Relaxed structures: ZrO2

In ZrO2, one Zr atom in 8 was replaced by Sc, V or Y. All runs used one cell of 24 atoms, in which the atoms and the lattice relaxed.

Sc substituting for Zr in ZrO2 (P42/nmc), 1 in 8, spin-polarized, relaxed in PBE (VASP):
{"group": "I-4m2", "cell": {"a": 7.278, "c": 10.456}, "sites": [["O", "8i", 0, 0.247, 0.6528], ["O", "8i", 0, 0.2491, 0.4039], ["O", "8i", 0, 0.2516, 0.9017], ["O", "8i", 0, 0.2565, 0.1548], ["Sc", "2a", 0, 0, 0], ["Zr", "2b", 0, 0, 0.5], ["Zr", "4f", 0, 0.5, 0.5006], ["Zr", "8h", 0.25, 0.25, 0.25]]}

Sc substituting for Zr in ZrO2 (P42/nmc), 1 in 8, spin-polarized, relaxed in r2SCAN+rVV10 (VASP) (doubtful):
{"group": "I-4m2", "cell": {"a": 7.222, "c": 10.301}, "sites": [["O", "8i", 0, 0.2477, 0.6493], ["O", "8i", 0, 0.249, 0.4003], ["O", "8i", 0, 0.2514, 0.8983], ["O", "8i", 0, 0.256, 0.1511], ["Sc", "2a", 0, 0, 0], ["Zr", "2b", 0, 0, 0.5], ["Zr", "4f", 0, 0.5, 0.5006], ["Zr", "8h", 0.25, 0.25, 0.25]]}

V substituting for Zr in ZrO2 (P42/nmc), 1 in 8, spin-polarized, relaxed in PBE (VASP):
{"group": "I-4m2", "cell": {"a": 7.226, "c": 10.37}, "sites": [["O", "8i", 0, 0.2176, 0.904], ["O", "8i", 0, 0.2322, 0.3942], ["O", "8i", 0, 0.2821, 0.6483], ["O", "8i", 0, 0.2843, 0.1504], ["V", "2a", 0, 0, 0], ["Zr", "2b", 0, 0, 0.5], ["Zr", "4f", 0, 0.5, 0.0032], ["Zr", "8h", 0.2475, 0.2525, 0.25]]}

V substituting for Zr in ZrO2 (P42/nmc), 1 in 8, spin-polarized, relaxed in r2SCAN+rVV10 (VASP):
{"group": "I-4m2", "cell": {"a": 7.174, "c": 10.252}, "sites": [["O", "8i", 0, 0.2178, 0.9018], ["O", "8i", 0, 0.2315, 0.392], ["O", "8i", 0, 0.2819, 0.6464], ["O", "8i", 0, 0.2832, 0.1481], ["V", "2a", 0, 0, 0], ["Zr", "2b", 0, 0, 0.5], ["Zr", "4f", 0, 0.5, 0.0026], ["Zr", "8h", 0.2474, 0.2526, 0.25]]}

Y substituting for Zr in ZrO2 (P42/nmc), 1 in 8, spin-polarized, relaxed in PBE (VASP):
{"group": "I-4m2", "cell": {"a": 7.323, "c": 10.54}, "sites": [["O", "8i", 0, 0.2261, 0.6519], ["O", "8i", 0, 0.247, 0.1545], ["O", "8i", 0, 0.2564, 0.4044], ["O", "8i", 0, 0.2702, 0.8923], ["Y", "2a", 0, 0, 0], ["Zr", "2b", 0, 0, 0.5], ["Zr", "4f", 0, 0.5, 0.0014], ["Zr", "8h", 0.2483, 0.2517, 0.75]]}

Y substituting for Zr in ZrO2 (P42/nmc), 1 in 8, spin-polarized, relaxed in r2SCAN+rVV10 (VASP):
{"group": "I-4m2", "cell": {"a": 7.272, "c": 10.377}, "sites": [["O", "8i", 0, 0.2264, 0.6481], ["O", "8i", 0, 0.2469, 0.1511], ["O", "8i", 0, 0.2571, 0.4005], ["O", "8i", 0, 0.2706, 0.8891], ["Y", "2a", 0, 0, 0], ["Zr", "2b", 0, 0, 0.5], ["Zr", "4f", 0, 0.5, 0.0019], ["Zr", "8h", 0.2485, 0.2515, 0.75]]}
